Relaxed structures from a DFT study of B on O's site in ZrO2 (P21/c)

They can include metastable forms and reference structures, such as a clean host or a free molecule. Learned potentials proposed many of the starting structures, and made any amorphous part.

A periodic cell (BO47Zr24, charge +4, atomic moments summing to 0.5 μB), relaxed in HSE06:
72
Lattice="6.0144 -5.2253 -5.2696 6.0144 5.2253 -5.2696 3.4302 0 10.5104" pbc="T T T"
O 8.614 0.93 -7.156
Zr 10.263 -0.251 -6.815
Zr 7.34 2.359 -6.381
Zr 7.351 -2.831 -6.338
O 9.054 -1.754 -6.057
O 10.955 1.253 -5.367
O 11.355 -1.316 -5.191
O 6.242 -1.298 -5.14
O 6.214 3.929 -5.141
O 8.109 1.668 -4.52
O 8.106 -3.595 -4.375
Zr 9.777 -2.437 -4.176
Zr 9.814 2.779 -4.211
Zr 11.912 0.137 -3.781
Zr 6.913 0.194 -3.751
O 8.625 -0.915 -3.432
O 5.297 1.308 -2.779
O 10.484 1.307 -2.768
O 5.511 -3.922 -2.718
O 10.979 -1.361 -2.587
O 5.778 -1.36 -2.537
O 5.819 3.828 -2.524
O 12.846 0.737 -1.964
O 2.505 0.869 -1.852
O 7.663 0.9 -1.83
Zr 4.209 -0.251 -1.552
Zr 9.36 -0.242 -1.555
Zr 14.613 -0.127 -1.504
O 7.698 -4.654 -1.261
Zr 6.457 -2.76 -1.119
Zr 6.393 2.337 -1.136
O 8.222 -1.783 -0.829
O 2.99 -1.688 -0.751
O 4.925 1.217 -0.117
O 10.084 1.238 -0.132
O 5.402 -1.325 0.056
O 10.566 -1.321 0.067
B 8.138 -4.593 0.162
O 12.465 1.644 0.693
O 7.345 -3.546 0.802
O 7.239 1.855 0.778
Zr 9.045 2.727 1.019
O 7.943 4.649 0.969
Zr 9.068 -2.289 1.154
Zr 0.873 0.087 1.52
Zr 6.115 0.21 1.471
Zr 11.26 0.205 1.507
O 12.958 -0.933 1.785
O 7.835 -0.833 1.752
O 2.577 -1.004 1.98
O 9.681 1.331 2.488
O 9.628 -3.84 2.574
O 5.06 -1.413 2.621
O 4.484 1.295 2.558
O 10.147 -1.323 2.746
O 9.968 3.898 2.674
O 6.799 0.833 3.39
Zr 3.621 -0.299 3.594
Zr 8.541 -0.223 3.723
Zr 5.695 -2.912 4.104
Zr 5.73 2.444 4.089
O 7.413 3.443 4.283
O 7.396 -1.8 4.391
O 9.191 1.251 5.116
O 9.226 -4.001 5.167
O 4.525 -1.343 5.225
O 3.619 1.054 5.319
O 6.237 1.715 5.97
Zr 8.116 -2.421 6.338
Zr 8.073 2.761 6.327
Zr 5.162 0.164 6.832
O 6.845 -0.964 7.074

A periodic cell (BO47Zr24, charge +3), relaxed in HSE06:
72
Lattice="6.0144 -5.2253 -5.2696 6.0144 5.2253 -5.2696 3.4302 0 10.5104" pbc="T T T"
O 8.504 0.865 -7.094
Zr 10.218 -0.232 -6.809
Zr 7.338 2.4 -6.36
O 9.053 -1.804 -6.052
O 10.881 1.262 -5.372
O 6.273 -1.26 -5.179
O 11.439 -1.243 -5.221
O 6.217 3.953 -5.145
O 8.02 1.825 -4.399
Zr 9.922 -2.268 -4.214
Zr 9.787 2.822 -4.173
O 8.054 -3.278 -3.76
Zr 12.113 0.228 -3.764
Zr 6.922 0.205 -3.747
O 8.782 -0.663 -3.6
O 5.409 -3.92 -2.683
O 5.351 1.352 -2.718
O 10.522 1.351 -2.74
O 5.798 -1.345 -2.551
O 11.052 -1.34 -2.586
O 5.826 3.897 -2.527
B 8.551 -3.401 -2.364
O 12.893 0.933 -1.905
O 7.639 0.733 -1.746
O 2.477 0.875 -1.732
Zr 9.453 -0.17 -1.642
Zr 4.214 -0.196 -1.534
Zr 14.559 -0.227 -1.544
O 8.372 -2.223 -1.45
Zr 6.327 -2.81 -1.128
Zr 6.485 2.365 -1.105
O 3.061 -1.746 -0.794
O 8.192 3.482 -0.835
O 10.106 1.248 -0.144
O 10.402 -1.305 0.04
O 4.881 1.267 -0.037
O 5.401 -1.3 0.058
O 7.272 -3.508 0.636
O 12.47 1.677 0.762
O 7.221 1.751 0.799
Zr 9 -2.521 1.067
Zr 8.959 2.812 1.099
Zr 6.122 0.152 1.461
Zr 11.194 0.22 1.495
O 7.796 -0.9 1.629
Zr 0.881 0.129 1.559
O 12.892 -0.917 1.83
O 7.816 4.365 1.802
O 2.633 -0.83 1.856
O 9.632 -3.867 2.507
O 9.614 1.33 2.485
O 4.968 -1.325 2.716
O 10.057 -1.346 2.699
O 4.053 1.499 2.699
O 10.101 3.877 2.752
O 6.675 0.85 3.355
Zr 8.512 -0.18 3.695
Zr 3.453 -0.333 3.79
Zr 10.717 -2.75 4.063
Zr 5.665 -2.848 4.164
Zr 5.616 2.416 4.209
O 7.381 -1.717 4.432
O 7.317 3.508 4.455
O 9.169 1.253 5.113
O 9.366 -3.939 5.169
O 4.069 1.185 5.212
O 4.553 -1.332 5.396
O 6.365 1.733 6.074
Zr 8.133 -2.385 6.333
Zr 8.098 2.817 6.36
Zr 5.2 0.176 6.813
O 6.921 -0.886 7.084

A periodic cell (BO47Zr24, charge +2, atomic moments summing to 0.6 μB), relaxed in HSE06:
72
Lattice="6.0144 -5.2253 -5.2696 6.0144 5.2253 -5.2696 3.4302 0 10.5104" pbc="T T T"
O 8.563 0.899 -7.104
Zr 10.263 -0.171 -6.747
Zr 7.36 -2.795 -6.403
Zr 7.358 2.395 -6.364
O 9.085 -1.716 -6.081
O 10.844 1.313 -5.36
O 6.258 -1.251 -5.16
O 11.351 -1.309 -5.117
O 6.22 3.949 -5.135
O 8.079 1.775 -4.452
O 8.093 -3.446 -4.433
Zr 9.799 -2.347 -4.153
Zr 9.833 2.826 -4.173
Zr 12.085 0.221 -3.783
Zr 6.913 0.242 -3.74
O 8.639 -0.819 -3.462
O 5.495 -3.839 -2.769
O 10.502 1.349 -2.749
O 5.353 1.473 -2.747
O 5.801 -1.292 -2.526
O 10.953 -1.328 -2.531
O 6.144 4.128 -2.266
O 2.517 0.899 -1.85
O 12.838 0.876 -1.874
O 7.681 0.916 -1.812
Zr 14.549 -0.196 -1.582
Zr 4.215 -0.241 -1.546
Zr 9.407 -0.206 -1.545
B 7.105 4.879 -1.406
Zr 6.456 -2.844 -1.076
Zr 6.418 2.301 -1.057
O 8.263 -1.86 -0.929
O 3.041 -1.707 -0.799
O 7.969 3.872 -0.82
O 4.916 1.227 -0.115
O 10.07 1.29 -0.128
O 5.414 -1.3 0.081
O 10.558 -1.254 0.093
O 7.289 1.746 0.745
O 7.229 -3.445 0.803
O 12.44 1.709 0.766
Zr 8.984 -2.401 1.057
Zr 9.004 2.83 1.138
Zr 0.941 0.229 1.389
Zr 6.1 0.202 1.491
Zr 11.255 0.218 1.506
O 7.823 -0.852 1.751
O 13.087 -0.872 1.84
O 2.693 -0.802 1.797
O 7.785 4.329 1.811
O 9.642 -3.875 2.453
O 4.483 1.352 2.494
O 9.676 1.361 2.484
O 5.008 -1.344 2.715
O 10.133 -1.33 2.714
O 10.116 3.89 2.726
O 6.814 0.89 3.379
Zr 3.561 -0.175 3.653
Zr 8.54 -0.22 3.695
Zr 5.658 -2.862 4.145
Zr 5.617 2.422 4.102
O 7.356 -1.717 4.427
O 7.34 3.493 4.4
O 9.226 -3.935 5.074
O 4.058 1.267 5.097
O 9.202 1.264 5.106
O 4.456 -1.291 5.321
O 6.358 1.726 6.006
Zr 8.037 2.781 6.243
Zr 8.141 -2.37 6.331
Zr 5.184 0.209 6.772
O 6.904 -0.883 7.056

A periodic cell (BO47Zr24, charge +1), relaxed in HSE06:
72
Lattice="6.0144 -5.2253 -5.2696 6.0144 5.2253 -5.2696 3.4302 0 10.5104" pbc="T T T"
O 8.585 0.911 -7.11
Zr 10.347 -0.157 -6.734
Zr 7.381 -2.795 -6.407
Zr 7.371 2.384 -6.364
O 9.085 -1.706 -6.078
O 10.77 1.352 -5.335
O 6.259 -1.252 -5.164
O 11.329 -1.356 -5.101
O 6.212 3.944 -5.138
O 8.092 -3.454 -4.455
O 8.065 1.779 -4.446
Zr 9.84 2.829 -4.161
Zr 9.783 -2.353 -4.148
Zr 12.092 0.21 -3.84
Zr 6.91 0.241 -3.735
O 8.628 -0.825 -3.451
O 5.47 -3.863 -2.785
O 5.36 1.472 -2.753
O 10.505 1.342 -2.748
O 5.801 -1.316 -2.532
O 10.95 -1.33 -2.53
O 6.152 4.129 -2.281
O 2.532 0.899 -1.862
O 12.842 0.878 -1.891
O 7.688 0.929 -1.815
Zr 14.546 -0.194 -1.584
Zr 4.237 -0.26 -1.541
Zr 9.407 -0.212 -1.541
B 7.022 4.982 -1.347
Zr 6.481 -2.958 -1.069
Zr 6.426 2.324 -1.06
O 8.273 -1.851 -0.909
O 3.028 -1.69 -0.793
O 7.943 3.919 -0.793
O 4.923 1.222 -0.126
O 10.07 1.293 -0.13
O 5.409 -1.297 0.09
O 10.575 -1.25 0.1
O 7.294 1.746 0.739
O 7.231 -3.422 0.836
O 12.448 1.702 0.751
Zr 8.989 -2.39 1.054
Zr 9.007 2.835 1.133
Zr 0.952 0.219 1.401
Zr 6.091 0.2 1.479
Zr 11.279 0.22 1.523
O 13.089 -0.881 1.845
O 2.693 -0.803 1.79
O 7.825 -0.841 1.754
O 7.784 4.322 1.814
O 9.652 -3.877 2.447
O 4.483 1.348 2.487
O 9.683 1.361 2.482
O 4.999 -1.345 2.719
O 10.132 -1.329 2.714
O 10.117 3.889 2.725
O 6.818 0.897 3.372
Zr 3.514 -0.17 3.652
Zr 8.539 -0.22 3.691
Zr 5.658 -2.871 4.13
Zr 5.612 2.419 4.097
O 7.354 -1.714 4.423
O 7.333 3.497 4.401
O 9.227 -3.934 5.065
O 4.055 1.271 5.093
O 9.2 1.258 5.102
O 4.451 -1.292 5.321
O 6.364 1.717 5.997
Zr 8.041 2.789 6.245
Zr 8.152 -2.376 6.327
Zr 5.189 0.206 6.769
O 6.903 -0.896 7.054

A periodic cell (BO47Zr24, atomic moments summing to 0.6 μB), relaxed in HSE06:
72
Lattice="6.0144 -5.2253 -5.2696 6.0144 5.2253 -5.2696 3.4302 0 10.5104" pbc="T T T"
O 8.562 0.883 -7.094
Zr 10.346 -0.201 -6.795
Zr 7.362 -2.831 -6.377
B 13.3 0.027 -6.37
Zr 7.369 2.379 -6.357
O 9.064 -1.74 -6.082
O 10.784 1.312 -5.347
O 6.252 -1.269 -5.159
O 11.325 -1.343 -5.151
O 6.247 3.948 -5.169
O 8.067 -3.488 -4.405
O 8.062 1.769 -4.427
Zr 9.787 -2.372 -4.16
Zr 9.849 2.819 -4.164
Zr 12.101 0.216 -3.843
Zr 6.904 0.207 -3.738
O 8.632 -0.851 -3.441
O 5.399 -3.91 -2.778
O 5.321 1.29 -2.759
O 10.492 1.332 -2.75
O 5.784 3.78 -2.577
O 5.813 -1.385 -2.537
O 10.965 -1.34 -2.539
O 12.82 0.828 -1.846
O 2.521 0.864 -1.831
O 7.681 0.926 -1.814
Zr 14.561 -0.207 -1.569
Zr 4.26 -0.283 -1.548
Zr 9.407 -0.218 -1.543
Zr 6.384 2.342 -1.132
Zr 6.506 -2.974 -1.034
O 8.268 -1.839 -0.873
O 7.893 3.941 -0.86
O 3.041 -1.726 -0.79
O 4.909 1.235 -0.134
O 10.039 1.31 -0.142
O 5.401 -1.273 0.088
O 10.563 -1.232 0.093
O 7.269 1.792 0.733
O 12.402 1.733 0.764
O 7.147 -3.293 0.981
Zr 8.979 -2.383 1.078
Zr 9.001 2.826 1.13
Zr 0.917 0.148 1.495
Zr 6.103 0.216 1.47
Zr 11.244 0.223 1.52
O 7.862 -0.77 1.74
O 12.95 -0.874 1.795
O 2.684 -0.821 1.832
O 7.805 4.348 1.794
O 9.645 -3.886 2.469
O 4.5 1.352 2.487
O 9.653 1.367 2.498
O 5.034 -1.367 2.697
O 10.109 -1.349 2.73
O 10.124 3.878 2.717
O 6.804 0.884 3.399
Zr 8.536 -0.214 3.708
Zr 3.574 -0.139 3.673
Zr 5.657 -2.879 4.115
Zr 5.645 2.438 4.138
O 7.362 -1.737 4.405
O 7.374 3.477 4.423
O 9.201 -3.953 5.095
O 4.096 1.298 5.129
O 9.204 1.255 5.119
O 4.443 -1.28 5.317
O 6.387 1.732 6.049
Zr 8.144 -2.41 6.335
Zr 8.101 2.814 6.331
Zr 5.209 0.218 6.783
O 6.903 -0.916 7.055

A periodic cell (BO47Zr24, charge -1), relaxed in HSE06:
72
Lattice="6.0144 -5.2253 -5.2696 6.0144 5.2253 -5.2696 3.4302 0 10.5104" pbc="T T T"
O 8.56 0.874 -7.089
Zr 10.381 -0.197 -6.806
Zr 7.372 -2.834 -6.371
Zr 7.38 2.377 -6.354
B 13.298 0.034 -6.345
O 9.073 -1.745 -6.085
O 10.805 1.304 -5.346
O 6.257 -1.263 -5.178
O 11.338 -1.344 -5.153
O 6.248 3.949 -5.168
O 8.054 -3.473 -4.387
O 8.068 1.775 -4.42
Zr 9.795 -2.369 -4.165
Zr 9.866 2.832 -4.164
Zr 12.132 0.229 -3.845
Zr 6.904 0.197 -3.738
O 8.64 -0.849 -3.445
O 5.306 -3.892 -2.826
O 5.322 1.277 -2.762
O 10.488 1.335 -2.748
O 5.821 -1.369 -2.571
O 5.757 3.745 -2.602
O 10.972 -1.341 -2.541
O 12.817 0.81 -1.819
O 2.525 0.86 -1.825
O 7.676 0.906 -1.807
Zr 14.571 -0.209 -1.559
Zr 4.283 -0.297 -1.55
Zr 9.409 -0.226 -1.545
Zr 6.389 2.343 -1.137
Zr 6.571 -3.087 -1.043
O 8.296 -1.86 -0.872
O 7.88 3.881 -0.902
O 3.047 -1.733 -0.796
O 4.9 1.239 -0.129
O 10.028 1.314 -0.15
O 5.387 -1.252 0.091
O 10.571 -1.222 0.094
O 7.257 1.791 0.742
O 12.378 1.754 0.759
O 7.092 -3.221 1.073
Zr 8.958 -2.386 1.079
Zr 8.995 2.823 1.118
Zr 0.899 0.155 1.54
Zr 6.083 0.206 1.476
Zr 11.252 0.227 1.52
O 7.878 -0.737 1.725
O 12.943 -0.875 1.777
O 2.688 -0.799 1.828
O 7.822 4.351 1.794
O 9.644 -3.891 2.471
O 4.492 1.358 2.499
O 9.654 1.37 2.497
O 5.029 -1.361 2.705
O 10.105 -1.36 2.724
O 10.131 3.874 2.721
O 6.805 0.885 3.404
Zr 8.54 -0.21 3.697
Zr 3.516 -0.103 3.71
Zr 5.649 -2.873 4.096
Zr 5.646 2.438 4.138
O 7.362 -1.736 4.382
O 7.382 3.468 4.416
O 9.201 -3.949 5.088
O 4.126 1.317 5.148
O 9.208 1.254 5.117
O 4.431 -1.267 5.323
O 6.397 1.726 6.053
Zr 8.141 -2.401 6.325
Zr 8.106 2.806 6.325
Zr 5.21 0.217 6.788
O 6.898 -0.916 7.052

A periodic cell (BO47Zr24, charge -2, atomic moments summing to 0.7 μB), relaxed in HSE06:
72
Lattice="6.0144 -5.2253 -5.2696 6.0144 5.2253 -5.2696 3.4302 0 10.5104" pbc="T T T"
O 8.558 0.883 -7.084
Zr 10.414 -0.158 -6.809
Zr 7.379 -2.813 -6.363
Zr 7.376 2.391 -6.361
O 9.1 -1.726 -6.092
O 10.758 1.348 -5.34
O 6.257 -1.254 -5.175
O 11.4 -1.308 -5.179
O 6.232 3.959 -5.159
O 8.073 -3.441 -4.407
O 8.043 1.801 -4.388
Zr 9.839 -2.379 -4.181
Zr 9.837 2.838 -4.132
Zr 12.183 0.255 -3.906
Zr 6.913 0.198 -3.732
O 8.66 -0.848 -3.475
O 5.23 -3.837 -2.848
O 5.34 1.309 -2.766
O 10.483 1.316 -2.749
O 10.985 -1.364 -2.559
O 5.801 -1.342 -2.556
O 5.802 3.773 -2.579
O 12.829 0.819 -1.858
O 7.625 0.763 -1.78
O 2.518 0.879 -1.816
Zr 9.432 -0.24 -1.559
Zr 14.567 -0.216 -1.561
Zr 4.253 -0.223 -1.542
B 7.214 -4.864 -1.272
Zr 6.433 -2.847 -1.062
Zr 6.519 2.368 -1.118
O 8.269 -1.823 -0.864
O 8.373 3.221 -0.922
O 3.046 -1.718 -0.801
O 10.096 1.227 -0.126
O 4.913 1.272 -0.127
O 10.572 -1.269 0.091
O 5.349 -1.217 0.098
O 12.388 1.748 0.752
O 7.203 1.791 0.838
O 7.076 -3.185 1.032
Zr 8.954 -2.383 1.073
Zr 8.999 2.791 1.062
Zr 6.038 0.212 1.523
Zr 11.257 0.214 1.519
Zr 0.901 0.212 1.561
O 7.863 -0.741 1.739
O 7.859 4.377 1.735
O 12.969 -0.868 1.78
O 2.672 -0.776 1.809
O 9.636 -3.879 2.479
O 4.478 1.339 2.517
O 9.667 1.346 2.495
O 5.021 -1.393 2.699
O 10.117 -1.355 2.718
O 10.131 3.875 2.738
O 6.799 0.859 3.442
Zr 8.545 -0.205 3.688
Zr 3.357 -0.207 3.772
Zr 5.633 -2.871 4.09
Zr 5.613 2.397 4.14
O 7.373 -1.753 4.363
O 7.366 3.461 4.398
O 9.209 -3.941 5.085
O 9.21 1.26 5.111
O 4.069 1.289 5.159
O 4.543 -1.269 5.379
O 6.383 1.734 6.059
Zr 8.105 -2.381 6.305
Zr 8.113 2.815 6.326
Zr 5.182 0.217 6.772
O 6.907 -0.877 7.053

A periodic cell (BO47Zr24, charge -3), relaxed in HSE06:
72
Lattice="6.0144 -5.2253 -5.2696 6.0144 5.2253 -5.2696 3.4302 0 10.5104" pbc="T T T"
O 8.568 0.896 -7.087
Zr 10.41 -0.16 -6.82
Zr 7.373 -2.823 -6.351
Zr 7.401 2.409 -6.349
O 9.079 -1.718 -6.094
O 10.77 1.358 -5.34
O 11.364 -1.298 -5.165
O 6.251 -1.246 -5.175
O 6.225 3.954 -5.176
O 8.061 -3.449 -4.416
O 8.057 1.818 -4.389
Zr 9.823 -2.388 -4.187
Zr 9.869 2.858 -4.135
Zr 12.189 0.249 -3.91
Zr 6.911 0.219 -3.724
O 8.652 -0.841 -3.472
O 5.227 -3.823 -2.842
O 5.338 1.301 -2.791
O 10.491 1.322 -2.751
O 10.974 -1.357 -2.557
O 5.818 -1.342 -2.553
O 5.705 3.737 -2.65
O 12.83 0.836 -1.863
O 7.622 0.798 -1.784
O 2.532 0.89 -1.818
Zr 9.413 -0.227 -1.562
Zr 14.558 -0.21 -1.556
Zr 4.298 -0.183 -1.539
B 7.136 -4.966 -1.288
Zr 6.456 -2.881 -1.075
Zr 6.627 2.541 -1.108
O 8.579 3.075 -0.954
O 8.273 -1.82 -0.872
O 3.069 -1.701 -0.806
O 10.132 1.188 -0.1
O 4.942 1.315 -0.135
O 10.567 -1.288 0.092
O 5.363 -1.187 0.101
O 12.392 1.765 0.758
O 7.223 1.86 0.846
O 7.092 -3.197 1.01
Zr 8.962 -2.38 1.073
Zr 9.05 2.782 1.087
Zr 6.04 0.249 1.506
Zr 11.263 0.21 1.516
Zr 0.886 0.175 1.623
O 7.869 -0.722 1.72
O 7.884 4.387 1.723
O 12.942 -0.867 1.751
O 2.679 -0.775 1.791
O 9.64 -3.874 2.49
O 4.475 1.349 2.507
O 9.677 1.353 2.506
O 5.045 -1.379 2.684
O 10.11 -1.35 2.719
O 10.143 3.881 2.748
O 6.806 0.875 3.429
Zr 8.543 -0.201 3.682
Zr 3.231 -0.222 3.779
Zr 5.612 -2.847 4.092
Zr 5.579 2.385 4.129
O 7.372 -1.746 4.354
O 7.345 3.464 4.376
O 9.188 -3.939 5.087
O 9.216 1.264 5.101
O 4.044 1.286 5.168
O 4.585 -1.272 5.413
O 6.366 1.725 6.037
Zr 8.108 -2.371 6.307
Zr 8.097 2.796 6.293
Zr 5.184 0.215 6.777
O 6.926 -0.858 7.052

A periodic cell (BO47Zr24, charge +5), relaxed in DD-RSH-CAM:
72
Lattice="6.0144 -5.2253 -5.2696 6.0144 5.2253 -5.2696 3.4302 0 10.5104" pbc="T T T"
O 8.64 0.994 -7.168
Zr 10.244 -0.217 -6.815
Zr 7.328 -2.804 -6.38
Zr 7.345 2.403 -6.393
O 9.021 -1.694 -6.037
O 10.859 1.402 -5.281
O 6.2 -1.267 -5.155
O 11.331 -1.206 -5.168
O 6.191 3.959 -5.216
O 8.057 1.779 -4.485
O 8.08 -3.557 -4.442
Zr 9.732 -2.39 -4.196
Zr 9.711 2.904 -4.176
Zr 6.883 0.251 -3.775
Zr 11.696 0.247 -3.661
O 8.565 -0.879 -3.4
O 5.319 1.369 -2.788
O 10.328 1.385 -2.685
O 5.635 -3.919 -2.65
O 5.823 3.893 -2.553
O 5.693 -1.313 -2.538
O 10.868 -1.289 -2.524
O 12.845 1.012 -2.12
O 2.483 0.96 -1.923
O 7.627 0.961 -1.848
Zr 4.15 -0.146 -1.574
Zr 14.526 -0.145 -1.617
Zr 9.254 -0.225 -1.513
Zr 6.378 2.412 -1.168
Zr 6.277 -2.634 -1.077
O 8.108 -1.875 -0.8
O 2.949 -1.573 -0.701
O 8.055 4.116 -0.683
O 4.922 1.338 -0.174
O 10.069 1.254 -0.113
O 10.467 -1.289 0.093
O 5.342 -1.213 0.075
O 7.358 -4.201 0.235
B 7.746 4.954 0.339
O 12.482 1.606 0.66
O 7.315 1.791 0.666
Zr 9.052 -2.391 1.069
Zr 9.091 2.678 1.103
Zr 0.831 0.121 1.377
Zr 6.154 0.278 1.44
Zr 11.268 0.185 1.508
O 7.739 4.401 1.587
O 7.76 -0.976 1.754
O 12.936 -0.93 1.856
O 2.561 -0.792 2.028
O 9.602 -3.891 2.418
O 9.704 1.303 2.482
O 4.527 1.361 2.467
O 10.096 -1.36 2.716
O 5.029 -1.348 2.663
O 9.982 3.873 2.674
O 6.849 0.916 3.313
Zr 3.725 -0.208 3.625
Zr 8.523 -0.236 3.701
Zr 5.67 2.427 4.111
Zr 5.656 -2.862 4.151
O 7.304 3.597 4.373
O 7.309 -1.689 4.477
O 9.183 -3.967 5.068
O 4.107 1.238 5.082
O 9.211 1.271 5.069
O 4.507 -1.35 5.292
O 6.406 1.714 5.955
Zr 8.079 -2.369 6.31
Zr 8.082 2.814 6.296
Zr 5.203 0.224 6.74
O 6.819 -0.948 7.099

A periodic cell (BO47Zr24, charge +4, atomic moments summing to 0.5 μB), relaxed in DD-RSH-CAM:
72
Lattice="6.0144 -5.2253 -5.2696 6.0144 5.2253 -5.2696 3.4302 0 10.5104" pbc="T T T"
O 8.623 0.91 -7.148
Zr 10.271 -0.262 -6.81
Zr 7.353 2.356 -6.38
Zr 7.354 -2.828 -6.337
O 9.047 -1.745 -6.035
O 10.972 1.238 -5.356
O 11.347 -1.333 -5.186
O 6.224 -1.305 -5.149
O 6.2 3.93 -5.141
O 8.108 1.673 -4.519
O 8.102 -3.595 -4.397
Zr 9.771 -2.436 -4.178
Zr 9.812 2.78 -4.201
Zr 11.916 0.136 -3.787
Zr 6.916 0.194 -3.757
O 8.617 -0.92 -3.43
O 5.302 1.302 -2.782
O 10.481 1.315 -2.764
O 5.54 -3.93 -2.71
O 10.971 -1.357 -2.594
O 5.752 -1.371 -2.546
O 5.818 3.823 -2.521
O 12.834 0.743 -1.974
O 2.525 0.883 -1.876
O 7.666 0.906 -1.859
Zr 4.2 -0.261 -1.561
Zr 9.354 -0.235 -1.564
Zr 14.602 -0.112 -1.506
O 7.719 -4.66 -1.224
Zr 6.452 -2.755 -1.11
Zr 6.39 2.324 -1.139
O 8.205 -1.758 -0.821
O 3.004 -1.705 -0.744
O 4.931 1.202 -0.119
O 10.086 1.23 -0.133
O 5.405 -1.341 0.06
O 10.567 -1.329 0.066
B 8.142 -4.588 0.179
O 12.473 1.619 0.676
O 7.356 -3.534 0.792
O 7.243 1.849 0.755
Zr 9.046 2.726 1.018
O 7.93 4.672 0.993
Zr 9.064 -2.279 1.146
Zr 0.869 0.083 1.508
Zr 6.119 0.213 1.479
Zr 11.272 0.202 1.516
O 12.957 -0.96 1.805
O 7.839 -0.822 1.767
O 2.58 -0.987 1.975
O 9.721 1.351 2.485
O 9.653 -3.826 2.585
O 5.051 -1.403 2.619
O 4.492 1.293 2.574
O 10.136 -1.315 2.74
O 9.935 3.915 2.667
O 6.842 0.878 3.354
Zr 3.608 -0.29 3.598
Zr 8.538 -0.225 3.718
Zr 5.683 -2.911 4.107
Zr 5.745 2.458 4.081
O 7.415 3.458 4.307
O 7.375 -1.784 4.407
O 9.214 1.242 5.109
O 9.233 -4.002 5.164
O 4.503 -1.352 5.22
O 3.599 1.041 5.348
O 6.239 1.687 5.931
Zr 8.103 -2.421 6.33
Zr 8.073 2.756 6.322
Zr 5.159 0.17 6.84
O 6.815 -0.993 7.09

A periodic cell (BO47Zr24, charge +3), relaxed in DD-RSH-CAM:
72
Lattice="6.0144 -5.2253 -5.2696 6.0144 5.2253 -5.2696 3.4302 0 10.5104" pbc="T T T"
O 8.524 0.905 -7.129
Zr 10.22 -0.225 -6.809
Zr 7.352 2.404 -6.359
O 9.039 -1.767 -6.023
O 10.879 1.27 -5.379
O 6.251 -1.249 -5.179
O 11.43 -1.241 -5.209
O 6.188 3.959 -5.141
O 8.039 1.813 -4.425
Zr 9.917 -2.263 -4.208
Zr 9.792 2.828 -4.173
O 8.078 -3.296 -3.756
Zr 6.929 0.215 -3.751
Zr 12.12 0.227 -3.761
O 8.784 -0.657 -3.59
O 5.428 -3.919 -2.686
O 5.358 1.358 -2.73
O 10.542 1.354 -2.74
O 5.775 -1.348 -2.56
O 11.035 -1.33 -2.582
O 5.814 3.9 -2.517
B 8.568 -3.407 -2.38
O 12.903 0.932 -1.91
O 7.643 0.754 -1.78
O 2.508 0.918 -1.759
Zr 9.45 -0.168 -1.648
O 8.354 -2.238 -1.472
Zr 4.214 -0.19 -1.539
Zr 14.551 -0.239 -1.537
Zr 6.33 -2.807 -1.131
Zr 6.488 2.366 -1.1
O 3.049 -1.704 -0.759
O 8.173 3.499 -0.807
O 10.124 1.232 -0.155
O 10.378 -1.319 0.047
O 4.9 1.269 -0.029
O 5.415 -1.302 0.052
O 7.275 -3.515 0.632
O 12.468 1.679 0.74
O 7.258 1.709 0.765
Zr 8.998 -2.535 1.079
Zr 8.956 2.809 1.099
Zr 6.142 0.143 1.459
Zr 11.197 0.227 1.492
Zr 0.876 0.126 1.563
O 7.79 -0.935 1.658
O 12.881 -0.921 1.843
O 7.799 4.331 1.837
O 2.606 -0.863 1.882
O 9.645 -3.87 2.506
O 9.616 1.322 2.472
O 4.956 -1.326 2.705
O 10.056 -1.35 2.714
O 4.053 1.506 2.716
O 10.091 3.872 2.761
O 6.672 0.864 3.333
Zr 8.511 -0.179 3.696
Zr 3.452 -0.345 3.787
Zr 10.726 -2.745 4.064
Zr 5.67 -2.851 4.161
Zr 5.608 2.406 4.214
O 7.361 -1.688 4.448
O 7.295 3.516 4.477
O 9.189 1.258 5.1
O 9.385 -3.929 5.163
O 4.077 1.179 5.218
O 4.542 -1.345 5.401
O 6.38 1.7 6.045
Zr 8.124 -2.374 6.326
Zr 8.084 2.82 6.356
Zr 5.203 0.172 6.816
O 6.899 -0.906 7.113

A periodic cell (BO47Zr24, charge +2, atomic moments summing to 0.6 μB), relaxed in DD-RSH-CAM:
72
Lattice="6.0144 -5.2253 -5.2696 6.0144 5.2253 -5.2696 3.4302 0 10.5104" pbc="T T T"
O 8.581 0.913 -7.124
Zr 10.257 -0.173 -6.74
Zr 7.365 -2.793 -6.403
Zr 7.375 2.392 -6.364
O 9.066 -1.687 -6.047
O 10.845 1.323 -5.367
O 6.23 -1.247 -5.156
O 11.332 -1.308 -5.104
O 6.206 3.955 -5.13
O 8.123 -3.48 -4.463
O 8.108 1.749 -4.477
Zr 9.836 2.833 -4.171
Zr 9.794 -2.344 -4.146
Zr 12.097 0.221 -3.779
Zr 6.914 0.249 -3.743
O 8.612 -0.848 -3.433
O 5.5 -3.824 -2.775
O 10.529 1.352 -2.75
O 5.365 1.476 -2.763
O 5.776 -1.273 -2.523
O 10.93 -1.332 -2.521
O 6.13 4.141 -2.248
O 2.523 0.926 -1.884
O 12.861 0.896 -1.892
O 7.69 0.935 -1.844
Zr 4.204 -0.236 -1.552
Zr 14.552 -0.2 -1.579
Zr 9.398 -0.211 -1.545
B 7.091 4.882 -1.397
Zr 6.448 -2.836 -1.072
Zr 6.424 2.296 -1.064
O 8.245 -1.832 -0.901
O 3.039 -1.689 -0.78
O 7.956 3.886 -0.818
O 4.936 1.218 -0.126
O 10.08 1.279 -0.136
O 5.413 -1.307 0.088
O 10.547 -1.258 0.107
O 7.305 1.727 0.72
O 12.442 1.694 0.742
O 7.244 -3.47 0.78
Zr 8.978 -2.4 1.055
Zr 9.005 2.82 1.145
Zr 0.938 0.234 1.387
Zr 6.111 0.202 1.496
Zr 11.263 0.213 1.509
O 7.812 -0.88 1.784
O 2.682 -0.809 1.806
O 7.774 4.301 1.839
O 13.079 -0.899 1.861
O 9.649 -3.872 2.438
O 4.506 1.351 2.492
O 9.697 1.365 2.477
O 5.005 -1.337 2.72
O 10.128 -1.326 2.726
O 10.109 3.886 2.73
O 6.844 0.916 3.356
Zr 3.562 -0.177 3.653
Zr 8.539 -0.225 3.699
Zr 5.658 -2.868 4.145
Zr 5.622 2.416 4.103
O 7.318 3.521 4.424
O 7.335 -1.696 4.45
O 9.247 -3.931 5.061
O 4.081 1.265 5.09
O 9.224 1.267 5.099
O 4.422 -1.297 5.319
O 6.378 1.693 5.978
Zr 8.03 2.779 6.234
Zr 8.126 -2.362 6.333
Zr 5.181 0.213 6.766
O 6.874 -0.903 7.073
